Relaxed structures: TiGe

In TiGe, every Ge atom was replaced by C or Al. Each began in the structure of TiGe, and the atoms and the lattice relaxed within its symmetry.

TiGe (Cmcm), relaxed in BEEF-vdW (VASP):
{"group": "Cmcm", "cell": {"a": 3.631, "b": 9.635, "c": 3.719}, "sites": [["Ge", "4c", 0, 0.4056, 0.25], ["Ti", "4c", 0, 0.1382, 0.25]]}

TiGe (Cmcm), relaxed in HSE06 (our DFT code):
{"group": "Cmcm", "cell": {"a": 3.587, "b": 9.542, "c": 3.686}, "sites": [["Ge", "4c", 0, 0.4063, 0.25], ["Ti", "4c", 0, 0.1396, 0.25]]}

TiGe (Cmcm), relaxed in HSEsol (our DFT code):
{"group": "Cmcm", "cell": {"a": 3.551, "b": 9.469, "c": 3.657}, "sites": [["Ge", "4c", 0, 0.4068, 0.75], ["Ti", "4c", 0, 0.1401, 0.75]]}

TiGe (Cmcm), relaxed in LDA (CP2K):
{"group": "Cmcm", "cell": {"a": 3.545, "b": 9.436, "c": 3.62}, "sites": [["Ge", "4c", 0, 0.4067, 0.75], ["Ti", "4c", 0, 0.1403, 0.75]]}

TiC (I4/mmm), relaxed in r2SCAN (our DFT code):
{"group": "I4/mmm", "cell": {"a": 3.06, "c": 4.329}, "sites": [["C", "2b", 0, 0, 0.5], ["Ti", "2a", 0, 0, 0]]}

TiC (I4/mmm), relaxed in BEEF-vdW (VASP):
{"group": "I4/mmm", "cell": {"a": 3.066, "c": 4.337}, "sites": [["C", "2a", 0, 0, 0], ["Ti", "2b", 0, 0, 0.5]]}

TiC (started in I4/mmm), relaxed in HSE06 (our DFT code):
{"group": "Fm-3m", "cell": {"a": 4.305}, "sites": [["C", "4a", 0, 0, 0], ["Ti", "4b", 0, 0, 0.5]]}

TiC (started in I4/mmm), relaxed in HSEsol (our DFT code):
{"group": "Fm-3m", "cell": {"a": 4.279}, "sites": [["C", "4a", 0, 0, 0], ["Ti", "4b", 0, 0, 0.5]]}

TiC (started in I4/mmm), relaxed in LDA (CP2K):
{"group": "Fm-3m", "cell": {"a": 4.257}, "sites": [["C", "4a", 0, 0, 0], ["Ti", "4b", 0, 0, 0.5]]}

TiAl (Cmcm), relaxed in PBEsol (our DFT code):
{"group": "Cmcm", "cell": {"a": 2.975, "b": 10.405, "c": 4.16}, "sites": [["Al", "4c", 0, 0.4274, 0.75], ["Ti", "4c", 0, 0.168, 0.75]]}

TiAl (Cmcm), relaxed in BEEF-vdW (VASP):
{"group": "Cmcm", "cell": {"a": 3.001, "b": 10.481, "c": 4.192}, "sites": [["Al", "4c", 0, 0.4277, 0.75], ["Ti", "4c", 0, 0.1678, 0.75]]}

TiAl (Cmcm), relaxed in HSE06 (our DFT code):
{"group": "Cmcm", "cell": {"a": 3.012, "b": 10.44, "c": 4.123}, "sites": [["Al", "4c", 0, 0.4272, 0.75], ["Ti", "4c", 0, 0.169, 0.75]]}

TiAl (Cmcm), relaxed in HSEsol (our DFT code):
{"group": "Cmcm", "cell": {"a": 2.989, "b": 10.378, "c": 4.099}, "sites": [["Al", "4c", 0, 0.4272, 0.75], ["Ti", "4c", 0, 0.1693, 0.75]]}

TiAl (Cmcm), relaxed in LDA (CP2K):
{"group": "Cmcm", "cell": {"a": 2.959, "b": 10.261, "c": 4.094}, "sites": [["Al", "4c", 0, 0.427, 0.75], ["Ti", "4c", 0, 0.1671, 0.75]]}
